ScIn2Si (I-4m2)

This crystal was built from ScAl2Si (I-4m2) by replacing Al by In.

r2SCAN: meta-GGA DFT (our DFT code), gave the structure
HSE06: hybrid DFT (our DFT code), relaxed for itself
PBEsol: plane-wave DFT (our DFT code), relaxed for itself
LDA (VWN)+SOC: all-electron DFT (FLEUR), at the r2SCAN geometry

Computing times, on virtual CPUs of a shared AMD EPYC server
Method | k-points | One run
r2SCAN (our DFT code) | 10×10×10 | 43 s on 1 CPU
PBEsol (our DFT code) | 10×10×10 | 29 s on 1 CPU
LDA (VWN)+SOC (FLEUR) | 10×10×10 | not given
r2SCAN+SOC (our DFT code) | 10×10×10 | 92 s on 1 CPU
MS0 (VASP) | 10×10×10 | not given
HISS (our DFT code) | 8×8×8 | 45 s on 4 CPUs
HSE06 (our DFT code) | 8×8×8 | 44 s on 4 CPUs
RPA@r2SCAN (VASP) | n/a | not given
One run is the wall time to compute the 4-atom cell from scratch, at fixed geometry with those k-points, plus any analysis of its bands, orbitals and charges, which differs between methods. The RPA's time for a cell covers about twenty starts of its program, on the primitive cell and several k-meshes, which count as one run.

The Fermi velocity is from interpolated bands, which at times puts it 10 to 20% too low. HSE06 tends to make a metal's bands too wide and its moments too large, so a GGA is often nearer to measurement. The density of states is a broadened average over interpolated bands, and can be 20% or more from the value at the Fermi level itself.

The crystal is tetragonal (I-4m2). Its primitive cell in extended XYZ format, in Å:
4
Lattice="-4.1832 0 0 0 4.1832 0 2.0916 -2.0916 -4.6794" pbc="T T T"
In -2.092 2.092 0
In 0 2.092 -2.34
Si -2.092 0 -2.34
Sc 0 0 0

At 0 K, PBEsol finds no imaginary vibration at the zone centre, though the machine-learned potential SevenNet-l3i5 finds it unstable, with imaginary vibration at the zone centre (down to 41i cm⁻¹). The RPA's numerical error is about 5 meV per atom in a crystal with a clear gap and 15 in one without, or at times three times that, so it doesn't resolve smaller differences. In RPA@r2SCAN (VASP), at the r2SCAN geometry, this crystal's formation energy from the elements is −0.166 eV/atom.

Property | r2SCAN | HSE06 | PBEsol | LDA (VWN)+SOC
Formation energy (eV/atom) | −0.220 | −0.195 | −0.253 | n/a
Volume per atom (Å³) | 20.47 | 20.50 | 19.92 | n/a
Bulk modulus (GPa) | 75 | 75 | 78 | n/a
Density of states at E_F (states/eV per atom) | 0.42 | 0.37 | 0.44 | 0.47
Shear modulus (GPa) | 33 | 29 | 35 | n/a
Debye temperature from elasticity (K) | 282 | 264 | 290 | n/a
Highest phonon at Γ (cm⁻¹) | n/a | 226 | 228 | n/a
Mean Fermi velocity (10⁵ m/s) | 6.4 | 7.1 | 6.0 | 5.8

It has no band gap in r2SCAN, and the states at the Fermi level are mainly Sc d, In p and Si p. It has none in HISS or HSE06 either.